Relaxed structures: Co4Ni5

Films of Co4Ni5 with (001) faces were cut to different thicknesses. Each has the bulk's composition, and bare surfaces. The in-plane lattice was held at the bulk's, and all atoms relaxed.

Co4Ni5 (I4/mmm), spin-polarized, relaxed in r2SCAN:
{"group": "I4/mmm", "cell": {"a": 7.411, "c": 3.474}, "sites": [["Co", "8i", 0, 0.3366, 0], ["Ni", "2a", 0, 0, 0], ["Ni", "8h", 0.1675, 0.1675, 0.5]]}

The (001) surface of Co4Ni5 (I4/mmm), 3.5 Å film, spin-polarized, relaxed in r2SCAN:
18
Lattice="7.4117 0 0 0 7.4117 0 0 0 14.7253" pbc="T T F"
Ni 1.245 1.245 6.529
Ni 6.167 1.245 6.529
Ni 1.245 6.167 6.529
Ni 6.167 6.167 6.529
Co 3.706 1.257 6.563
Co 1.257 3.706 6.563
Ni 3.706 3.706 6.587
Co 6.155 3.706 6.563
Co 3.706 6.155 6.563
Ni 0 0 8.138
Co 2.449 0 8.162
Co 4.963 0 8.162
Co 0 2.449 8.162
Ni 2.461 2.461 8.197
Ni 4.951 2.461 8.197
Co 0 4.963 8.162
Ni 2.461 4.951 8.197
Ni 4.951 4.951 8.197

The (001) surface of Co4Ni5 (I4/mmm), 3.5 Å film, spin-polarized, relaxed in PBEsol:
18
Lattice="7.3579 0 0 0 7.3579 0 0 0 14.7253" pbc="T T F"
Ni 1.234 1.234 6.546
Ni 6.124 1.234 6.546
Ni 1.234 6.124 6.546
Ni 6.124 6.124 6.546
Co 3.679 1.22 6.586
Co 1.22 3.679 6.586
Ni 3.679 3.679 6.571
Co 6.138 3.679 6.586
Co 3.679 6.138 6.586
Co 2.459 0 8.139
Co 4.899 0 8.139
Co 0 2.459 8.139
Co 0 4.899 8.139
Ni 0 0 8.155
Ni 2.445 2.445 8.179
Ni 4.912 2.445 8.179
Ni 2.445 4.912 8.179
Ni 4.912 4.912 8.179

The (001) surface of Co4Ni5 (I4/mmm), 5.2 Å film, spin-polarized, relaxed in r2SCAN:
27
Lattice="7.4117 0 0 0 7.4117 0 0 0 16.4506" pbc="T T F"
Ni 1.241 1.241 6.531
Ni 6.171 1.241 6.531
Co 3.706 1.255 6.505
Co 1.255 3.706 6.505
Co 6.157 3.706 6.505
Ni 1.241 6.171 6.531
Co 3.706 6.157 6.505
Ni 6.171 6.171 6.531
Ni 3.706 3.706 6.571
Ni 0 0 8.225
Co 2.469 0 8.225
Co 4.943 0 8.225
Co 0 2.469 8.225
Ni 2.459 2.459 8.225
Ni 4.953 2.459 8.225
Co 0 4.943 8.225
Ni 2.459 4.953 8.225
Ni 4.953 4.953 8.225
Ni 1.241 1.241 9.92
Ni 6.171 1.241 9.92
Co 3.706 1.255 9.946
Co 1.255 3.706 9.946
Ni 3.706 3.706 9.88
Co 6.157 3.706 9.946
Ni 1.241 6.171 9.92
Co 3.706 6.157 9.946
Ni 6.171 6.171 9.92

The (001) surface of Co4Ni5 (I4/mmm), 5.2 Å film, spin-polarized, relaxed in PBEsol:
27
Lattice="7.3579 0 0 0 7.3579 0 0 0 16.4506" pbc="T T F"
Ni 1.235 1.235 6.538
Co 3.679 1.19 6.539
Ni 6.123 1.235 6.538
Co 1.19 3.679 6.539
Co 6.168 3.679 6.539
Ni 1.235 6.123 6.538
Ni 6.123 6.123 6.538
Co 3.679 6.168 6.539
Ni 3.679 3.679 6.557
Ni 0 0 8.225
Co 2.473 0 8.225
Co 4.885 0 8.225
Ni 2.446 2.446 8.225
Ni 4.912 2.446 8.225
Co 0 2.473 8.225
Co 0 4.885 8.225
Ni 2.446 4.912 8.225
Ni 4.912 4.912 8.225
Ni 1.235 1.235 9.913
Co 3.679 1.19 9.911
Ni 6.123 1.235 9.913
Co 1.19 3.679 9.911
Ni 3.679 3.679 9.894
Co 6.168 3.679 9.911
Ni 1.235 6.123 9.913
Ni 6.123 6.123 9.913
Co 3.679 6.168 9.911

The (001) surface of Co4Ni5 (I4/mmm), 6.9 Å film, spin-polarized, relaxed in r2SCAN:
36
Lattice="7.4117 0 0 0 7.4117 0 0 0 18.176" pbc="T T F"
Ni 1.239 1.239 6.54
Ni 6.172 1.239 6.54
Co 3.706 1.255 6.509
Co 1.255 3.706 6.509
Co 6.156 3.706 6.509
Ni 1.239 6.172 6.54
Co 3.706 6.156 6.509
Ni 6.172 6.172 6.54
Ni 3.706 3.706 6.578
Ni 0 0 8.217
Co 2.48 0 8.183
Co 4.932 0 8.183
Co 0 2.48 8.183
Ni 2.462 2.462 8.217
Ni 4.95 2.462 8.217
Co 0 4.932 8.183
Ni 2.462 4.95 8.217
Ni 4.95 4.95 8.217
Ni 1.244 1.244 9.959
Co 3.706 1.226 9.993
Ni 6.168 1.244 9.959
Co 1.226 3.706 9.993
Ni 3.706 3.706 9.959
Co 6.185 3.706 9.993
Ni 1.244 6.168 9.959
Co 3.706 6.185 9.993
Ni 6.168 6.168 9.959
Ni 0 0 11.598
Ni 2.466 2.466 11.636
Ni 4.945 2.466 11.636
Ni 2.466 4.945 11.636
Ni 4.945 4.945 11.636
Co 2.451 0 11.667
Co 4.961 0 11.667
Co 0 2.451 11.667
Co 0 4.961 11.667

The (001) surface of Co4Ni5 (I4/mmm), 6.9 Å film, spin-polarized, relaxed in PBEsol:
36
Lattice="7.3579 0 0 0 7.3579 0 0 0 18.176" pbc="T T F"
Ni 1.234 1.234 6.544
Ni 6.123 1.234 6.544
Ni 1.234 6.123 6.544
Ni 6.123 6.123 6.544
Co 3.679 1.195 6.55
Co 1.195 3.679 6.55
Ni 3.679 3.679 6.56
Co 6.163 3.679 6.55
Co 3.679 6.163 6.55
Ni 0 0 8.218
Co 2.469 0 8.193
Co 4.889 0 8.193
Ni 2.447 2.447 8.206
Ni 4.911 2.447 8.206
Co 0 2.469 8.193
Co 0 4.889 8.193
Ni 2.447 4.911 8.206
Ni 4.911 4.911 8.206
Ni 1.232 1.232 9.97
Co 3.679 1.21 9.983
Ni 6.126 1.232 9.97
Co 1.21 3.679 9.983
Ni 3.679 3.679 9.958
Co 6.148 3.679 9.983
Ni 1.232 6.126 9.97
Co 3.679 6.148 9.983
Ni 6.126 6.126 9.97
Ni 0 0 11.616
Co 2.484 0 11.626
Co 4.874 0 11.626
Ni 2.444 2.444 11.632
Ni 4.913 2.444 11.632
Co 0 2.484 11.626
Co 0 4.874 11.626
Ni 2.444 4.913 11.632
Ni 4.913 4.913 11.632
